Relaxed structures: AgO4I

Films of AgO4I with (001) faces were cut to different thicknesses. Each has the bulk's composition, and bare surfaces. The in-plane lattice was held at the bulk's, and all atoms relaxed.

AgO4I (I41/a), relaxed in PBEsol (our DFT code):
{"group": "I4_1/a", "origin": 2, "cell": {"a": 5.295, "c": 11.696}, "sites": [["Ag", "4b", 0, 0.25, 0.625], ["I", "4a", 0, 0.25, 0.125], ["O", "16f", 0.1598, 0.0078, 0.208]]}

AgO4I (I41/a), relaxed in r2SCAN (our DFT code):
{"group": "I4_1/a", "origin": 2, "cell": {"a": 5.358, "c": 11.878}, "sites": [["Ag", "4b", 0, 0.25, 0.625], ["I", "4a", 0, 0.25, 0.125], ["O", "16f", 0.1498, 0.0125, 0.2071]]}

AgO4I (I41/a), relaxed in LDA (SIESTA):
{"group": "I4_1/a", "origin": 2, "cell": {"a": 5.233, "c": 10.998}, "sites": [["Ag", "4a", 0, 0.25, 0.125], ["I", "4b", 0, 0.25, 0.625], ["O", "16f", 0.2037, 0.4989, 0.2882]]}

The (001) surface of AgO4I (I41/a), 5.8 Å film, relaxed in PBEsol (our DFT code):
12
Lattice="5.2952 0 0 0 5.2952 0 0 0 17.863" pbc="T T F"
O 4.144 1.685 6.48
O 1.151 3.61 6.48
I 0 2.648 7.459
Ag 2.648 0 7.654
O 1.019 1.381 8.335
O 4.276 3.914 8.335
O 3.667 1.381 9.528
O 1.628 3.914 9.528
Ag 0 0 10.21
I 2.648 2.648 10.404
O 1.497 1.685 11.383
O 3.799 3.61 11.383

The (001) surface of AgO4I (I41/a), 5.8 Å film, relaxed in r2SCAN (our DFT code):
12
Lattice="5.3577 0 0 0 5.3577 0 0 0 17.863" pbc="T T F"
O 4.168 1.773 6.432
O 1.19 3.585 6.432
I 0 2.679 7.39
Ag 2.679 0 7.604
O 0.9 1.432 8.339
O 4.458 3.926 8.339
O 3.578 1.432 9.524
O 1.779 3.926 9.524
Ag 0 0 10.259
I 2.679 2.679 10.473
O 1.489 1.773 11.432
O 3.869 3.585 11.432

The (001) surface of AgO4I (I41/a), 5.8 Å film, relaxed in LDA (SIESTA) (doubtful: this method may have relaxed the cell to another structure than the given one):
12
Lattice="5.2322 0 0 0 5.2322 0 0 0 17.863" pbc="T T F"
O 4.422 1.343 6.744
O 0.81 3.889 6.744
Ag 2.616 0 7.191
I 0 2.616 7.858
O 1.651 1.528 8.315
O 3.581 3.705 8.315
O 4.267 1.528 9.548
O 0.965 3.705 9.548
I 2.616 2.616 10.005
Ag 0 0 10.672
O 1.806 1.343 11.119
O 3.426 3.889 11.119

The (001) surface of AgO4I (I41/a), 8.8 Å film, relaxed in PBEsol (our DFT code):
18
Lattice="5.2952 0 0 0 5.2952 0 0 0 20.7872" pbc="T T F"
O 4.121 1.704 6.431
O 1.174 3.591 6.431
I 0 2.648 7.399
Ag 2.648 0 7.65
O 0.961 1.39 8.327
O 4.335 3.905 8.327
O 3.565 1.365 9.468
O 1.73 3.93 9.468
Ag 0 0 10.394
I 2.648 2.648 10.394
O 1.365 1.73 11.32
O 3.93 3.565 11.32
O 3.905 0.961 12.46
O 1.39 4.335 12.46
Ag 0 2.648 13.137
I 2.648 0 13.388
O 1.704 1.174 14.356
O 3.591 4.121 14.356

The (001) surface of AgO4I (I41/a), 8.8 Å film, relaxed in r2SCAN (our DFT code):
18
Lattice="5.3577 0 0 0 5.3577 0 0 0 20.7872" pbc="T T F"
O 4.164 1.783 6.401
O 1.194 3.575 6.401
I 0 2.679 7.365
Ag 2.679 0 7.543
O 0.879 1.435 8.33
O 4.479 3.923 8.33
O 3.521 1.407 9.445
O 1.837 3.951 9.445
Ag 0 0 10.394
I 2.679 2.679 10.394
O 1.407 1.837 11.342
O 3.951 3.521 11.342
O 3.923 0.879 12.457
O 1.435 4.479 12.457
Ag 0 2.679 13.244
I 2.679 0 13.422
O 1.783 1.194 14.386
O 3.575 4.164 14.386

The (001) surface of AgO4I (I41/a), 8.8 Å film, relaxed in LDA (SIESTA):
18
Lattice="5.2322 0 0 0 5.2322 0 0 0 20.7872" pbc="T T F"
O 4.1 1.583 6.657
O 1.132 3.649 6.657
I 0 2.616 7.695
Ag 2.616 0 7.79
O 1.171 1.294 8.519
O 4.062 3.938 8.519
O 3.772 1.315 9.475
O 1.46 3.917 9.475
Ag 0 0 10.394
I 2.616 2.616 10.394
O 1.315 1.46 11.312
O 3.917 3.772 11.312
O 3.938 1.171 12.268
O 1.294 4.062 12.268
Ag 0 2.616 12.997
I 2.616 0 13.092
O 1.583 1.132 14.131
O 3.649 4.1 14.131

The (001) surface of AgO4I (I41/a), 11.7 Å film, relaxed in PBEsol (our DFT code):
24
Lattice="5.2952 0 0 0 5.2952 0 0 0 23.7114" pbc="T T F"
O 4.132 1.694 6.421
O 1.163 3.601 6.421
I 0 2.648 7.393
Ag 2.648 0 7.63
O 0.972 1.402 8.324
O 4.323 3.893 8.324
O 3.562 1.347 9.444
O 1.733 3.948 9.444
I 2.648 2.648 10.349
Ag 0 0 10.434
O 1.376 1.781 11.317
O 3.919 3.514 11.317
O 3.919 0.867 12.394
O 1.376 4.428 12.394
Ag 0 2.648 13.277
I 2.648 0 13.362
O 1.733 1.3 14.267
O 3.562 3.995 14.267
O 4.323 1.245 15.387
O 0.972 4.05 15.387
Ag 2.648 2.648 16.082
I 0 0 16.318
O 1.163 0.954 17.29
O 4.132 4.341 17.29

The (001) surface of AgO4I (I41/a), 11.7 Å film, relaxed in r2SCAN (our DFT code):
24
Lattice="5.3577 0 0 0 5.3577 0 0 0 23.7114" pbc="T T F"
O 4.163 1.784 6.376
O 1.195 3.573 6.376
I 0 2.679 7.342
Ag 2.679 0 7.515
O 0.875 1.435 8.309
O 4.482 3.923 8.309
O 3.511 1.404 9.414
O 1.846 3.954 9.414
Ag 0 0 10.36
I 2.679 2.679 10.366
O 1.41 1.861 11.333
O 3.948 3.497 11.333
O 3.948 0.818 12.379
O 1.41 4.539 12.379
I 2.679 0 13.345
Ag 0 2.679 13.351
O 1.846 1.275 14.297
O 3.511 4.083 14.297
O 4.482 1.244 15.402
O 0.875 4.114 15.402
Ag 2.679 2.679 16.196
I 0 0 16.37
O 1.195 0.894 17.335
O 4.163 4.463 17.335
